Relaxed structures: Y8InSe4

Films of Y8InSe4 with (101) faces were cut to different thicknesses. Each has the bulk's composition, and bare surfaces. Indices refer to the conventional cell of the ordered crystal (I4/m). The in-plane lattice was held at the bulk's, and all atoms relaxed.

Y8InSe4 (I4/m), relaxed in PBEsol:
{"group": "I4/m", "cell": {"a": 13.228, "c": 3.922}, "sites": [["In", "2a", 0, 0, 0], ["Se", "8h", 0.1598, 0.6948, 0], ["Y", "8h", 0.0465, 0.3423, 0], ["Y", "8h", 0.1207, 0.8424, 0.5]]}

The (101) surface of Y8InSe4 (I4/m), 3.8 Å film, relaxed in r2SCAN:
13
Lattice="9.6852 -0.0006 0 -0.4085 9.6765 0 0 0 15.8524" pbc="T T F"
Se 4.333 2.157 6.364
Se 0.216 5.624 6.442
Y 2.846 4.563 6.966
Y 7.797 7.5 7.3
Y 6.32 3.861 7.46
Y 5.885 0.352 7.935
In 8.869 0.782 7.926
Y 2.169 1.212 7.918
Y 1.325 7.379 8.393
Y -0.152 3.741 8.552
Y 4.798 6.677 8.887
Se 7.429 5.616 9.411
Se 3.312 9.083 9.489

The (101) surface of Y8InSe4 (I4/m), 3.8 Å film, relaxed in PBEsol:
13
Lattice="9.5567 0 0 -0.4025 9.5482 0 0 0 15.8524" pbc="T T F"
Se -0.039 5.27 6.513
Se 4.497 2.303 6.605
Y 2.749 4.489 6.971
Y 7.463 7.48 7.007
Y 6.741 3.939 7.268
Y 2.173 1.045 7.585
In 8.752 0.772 7.926
Y 5.773 0.499 8.267
Y 0.804 7.153 8.585
Y 0.081 3.612 8.846
Y 4.795 6.603 8.881
Se 3.047 8.788 9.248
Se 7.584 5.821 9.339

The (101) surface of Y8InSe4 (I4/m), 7.5 Å film, relaxed in r2SCAN:
26
Lattice="9.6852 -0.0006 0 -0.4085 9.6765 0 0 0 19.6129" pbc="T T F"
Se 4.256 2.324 6.514
Y 8.586 7.538 6.517
Y 6.232 4.202 6.839
Se 0.931 5.543 6.922
Y 1.806 1.047 7.061
Y 4.933 7.294 7.92
In 8.755 0.49 8.279
Y 3.002 4.223 8.382
Se 7.417 6.164 8.492
Se 2.935 9.179 8.811
Y 9.282 3.729 8.947
Y 5.639 1.274 9.004
Y 0.894 7.302 9.251
Y 5.935 4.72 10.362
Y 1.599 1.072 10.609
Y 7.233 8.292 10.666
Se 3.895 2.843 10.802
Se 9.097 5.858 11.121
Y 3.827 7.799 11.231
In 8.168 1.855 11.334
Y 1.897 4.729 11.693
Y 5.432 1.299 12.552
Se 5.898 6.479 12.691
Y 0.597 7.82 12.774
Se 2.982 0.022 13.099
Y 7.929 4.484 13.096

The (101) surface of Y8InSe4 (I4/m), 7.5 Å film, relaxed in PBEsol:
26
Lattice="9.5567 0 0 -0.4025 9.5482 0 0 0 19.6129" pbc="T T F"
Se 4.222 2.31 6.554
Y 8.47 7.432 6.555
Y 6.21 4.133 6.909
Se 0.952 5.483 6.925
Y 1.799 1.072 7.122
Y 4.863 7.194 7.933
In 8.639 0.49 8.362
Y 2.99 4.184 8.418
Se 7.33 6.101 8.541
Se 2.888 9.041 8.827
Y 9.188 3.725 8.921
Y 5.509 1.242 9.018
Y 0.83 7.231 9.219
Y 5.909 4.632 10.394
Y 1.633 1.073 10.595
Y 7.109 8.139 10.692
Se 3.852 2.822 10.786
Se 8.966 5.762 11.072
Y 3.749 7.68 11.195
In 8.059 1.825 11.251
Y 1.876 4.669 11.68
Y 5.343 1.244 12.491
Se 5.788 6.38 12.688
Y 0.529 7.731 12.704
Se 2.919 0.005 13.059
Y 7.826 4.431 13.058

The (101) surface of Y8InSe4 (I4/m), 11.3 Å film, relaxed in r2SCAN:
39
Lattice="9.6852 -0.0006 0 -0.4085 9.6765 0 0 0 23.3735" pbc="T T F"
Se 4.188 2.119 6.458
Y 8.751 7.669 6.64
Y 6.214 3.933 6.888
Y 1.703 0.662 7.022
Se 0.655 5.253 7.039
In 8.314 0.852 7.577
Y 5.005 7.569 7.85
Y 2.795 3.902 8.153
Se 7.24 6.08 8.396
Se 3.042 9.267 8.921
Y 5.712 1.477 9.182
Y 8.943 3.676 9.213
Y 1.361 7.032 9.211
Y 7.659 8.35 10.197
Y 1.332 0.979 10.433
Y 5.407 5.066 10.363
Se 3.679 2.83 10.581
Se 9.327 5.859 11.062
Y 3.991 8.161 11.422
In 8.053 1.564 11.687
Y 2.022 4.644 11.951
Se 6.371 6.945 12.312
Se 2.742 0.298 12.792
Y 5.09 2.149 12.94
Y 0.606 7.739 13.01
Y 8.039 4.454 13.177
Y 0.71 1.651 14.191
Y 4.652 5.773 14.163
Y 6.756 9.128 14.16
Se 2.971 3.538 14.452
Se 8.458 6.724 14.978
Y 3.218 8.902 15.221
Y 1.008 5.236 15.523
In 7.793 2.275 15.796
Se 5.359 7.552 16.334
Y 4.719 2.466 16.352
Y -0.201 8.872 16.485
Y 6.948 5.135 16.733
Se 2.234 1.009 16.916

The (101) surface of Y8InSe4 (I4/m), 11.3 Å film, relaxed in PBEsol:
39
Lattice="9.5567 0 0 -0.4025 9.5482 0 0 0 23.3735" pbc="T T F"
Se 4.223 2.056 6.564
Y 8.594 7.574 6.748
Y 6.229 3.874 6.953
Y 1.757 0.656 7.101
Se 0.586 5.166 7.058
In 8.289 0.881 7.756
Y 4.893 7.418 7.89
Y 2.777 3.892 8.144
Se 7.136 5.99 8.485
Se 3.026 9.143 9.016
Y 5.609 1.441 9.222
Y 1.343 6.947 9.193
Y 8.846 3.674 9.265
Y 7.563 8.206 10.235
Y 5.352 4.969 10.397
Y 1.363 0.995 10.469
Se 3.605 2.814 10.564
Se 9.215 5.823 11.067
Y 3.946 8.043 11.444
In 7.947 1.544 11.687
Y 1.988 4.593 11.929
Se 6.276 6.812 12.306
Se 2.732 0.273 12.809
Y 4.974 2.092 12.905
Y 0.582 7.666 12.977
Y 7.928 4.43 13.139
Y 6.645 8.961 14.108
Y 0.727 1.646 14.151
Y 4.591 5.688 14.181
Se 2.909 3.493 14.358
Se 8.355 6.645 14.888
Y 3.157 8.744 15.229
Y 1.041 5.218 15.484
In 7.604 2.206 15.618
Y 4.58 2.431 16.272
Se 5.348 7.469 16.315
Y -0.295 8.762 16.42
Y 6.897 5.062 16.626
Se 2.114 1.031 16.81
